Computed properties of Ca4MgTe5 (Immm)

Ca4MgTe5 was derived from Ca4MgS5 (Immm) by replacing S by Te.

How was it computed?
The geometry is from HSE06 (our DFT code, 420 eV cutoff) under symmetry constraints. Values from r2SCAN (our DFT code) and the machine-learned potential SevenNet-l3i5+D3(BJ) follow a separate relaxation.

Computing times, on virtual CPUs of a shared AMD EPYC server
Method | k-points | One run
HSE06 (our DFT code) | 4×4×4 | 39 s on 4 CPUs
r2SCAN (our DFT code) | 6×6×6 | 2.1 min on 1 CPU
revTPSS (VASP) | 6×6×6 | not given
MS-PBEl (VASP) | 6×6×6 | not given
HISS (our DFT code) | 4×4×4 | 72 s on 4 CPUs
SevenNet-l3i5+D3(BJ) | n/a | under 1 s on 1 CPU
One run is the wall time to compute the 10-atom cell from scratch, at fixed geometry with those k-points, plus any analysis of its bands, orbitals and charges, which differs between methods. Semilocal runs correct the energies, forces and stresses of HSE06 (our DFT code) and HISS (our DFT code) for a coarse k-mesh, and a single run's time leaves them out.

Spin-orbit coupling is left out of the properties listed below, though the crystal holds Te. The HSE06 k-mesh is coarse, which can put its gap about 0.05 eV off.

Where are the atoms?
{"space_group": "Immm (No. 71)", "abc_angstrom": [4.436, 6.323, 22.238], "angles": [90, 90, 90], "sites": [["Mg", "2a", 0, 0, 0], ["Te", "2d", 0, 0.5, 0], ["Te", "4j", 0.5, 0, 0.092], ["Te", "4j", 0, 0.5, 0.2011], ["Ca", "4i", 0, 0, 0.1967], ["Ca", "4i", 0, 0, 0.4011]]}

Ca has 6 Te at 3.12 to 3.22 Å; Mg has 6 Te at 3.02 to 3.16 Å.

What does the calculation predict?
Property | HSE06 | r2SCAN | SevenNet-l3i5+D3(BJ)
Band gap (eV) | 2.39 | 2.04 | n/a
Formation energy (eV/atom) | −1.654 | −1.722 | −1.502
Volume per atom (Å³) | 31.19 | 31.27 | 30.03
Bulk modulus (GPa) | n/a | n/a | 42
Harmonic-mean hole mass (m_e) | n/a | 0.36 | n/a
Shear modulus (GPa) | n/a | n/a | 21

In HSE06 the gap is indirect.

What is known of its stability?
At 0 K, HSE06 finds it unstable, with imaginary vibration at the zone centre (down to 45i cm⁻¹), though PBEsol in our DFT code finds no imaginary vibration at the zone centre.